Relaxed structures: WMoSTe3

One point defect at a time was put into WMoSTe3: W-on-Te antisite (site 1 of 3); W vacancy. The perfect cell has 36 atoms. Its lattice was held, and the atoms relaxed.

A neutral W-on-Te antisite (site 1 of 3) in WMoSTe3 (P-3m1), 36-atom cell, relaxed in rev-vdW-DF2 (VASP):
{"group": "P31m", "cell": {"a": 5.96, "c": 27.382}, "sites": [["Mo", "1a", 0, 0, 0.1079], ["Mo", "2b", "1/3", "2/3", 0.1094], ["Mo", "3c", 0, 0.3334, 0.8939], ["S", "1a", 0, 0, 0.9467], ["S", "2b", "1/3", "2/3", 0.9467], ["S", "3c", 0, 0.3348, 0.0563], ["Te", "1a", 0, 0, 0.4401], ["Te", "1a", 0, 0, 0.8253], ["Te", "2b", "1/3", "2/3", 0.2983], ["Te", "2b", "1/3", "2/3", 0.4343], ["Te", "2b", "1/3", "2/3", 0.8253], ["Te", "3c", 0, 0.3293, 0.1774], ["Te", "3c", 0, 0.333, 0.6982], ["Te", "3c", 0, 0.3342, 0.5622], ["W", "1a", 0, 0, 0.3033], ["W", "1a", 0, 0, 0.6301], ["W", "2b", "1/3", "2/3", 0.6303], ["W", "3c", 0, 0.3058, 0.3648]]}

A neutral W vacancy in WMoSTe3 (P-3m1), 36-atom cell, spin-polarized, relaxed in rev-vdW-DF2 (VASP):
{"group": "P31m", "cell": {"a": 5.96, "c": 27.382}, "sites": [["Mo", "1a", 0, 0, 0.893], ["Mo", "2b", "1/3", "2/3", 0.893], ["Mo", "3c", 0, 0.6664, 0.1061], ["S", "1a", 0, 0, 0.0535], ["S", "2b", "1/3", "2/3", 0.0535], ["S", "3c", 0, 0.6666, 0.9457], ["Te", "1a", 0, 0, 0.1746], ["Te", "1a", 0, 0, 0.5637], ["Te", "1a", 0, 0, 0.699], ["Te", "2b", "1/3", "2/3", 0.1749], ["Te", "2b", "1/3", "2/3", 0.563], ["Te", "2b", "1/3", "2/3", 0.6995], ["Te", "3c", 0, 0.6667, 0.8245], ["Te", "3c", 0, 0.6832, 0.4367], ["Te", "3c", 0, 0.6832, 0.3024], ["W", "2b", "1/3", "2/3", 0.3696], ["W", "3c", 0, 0.665, 0.6313]]}
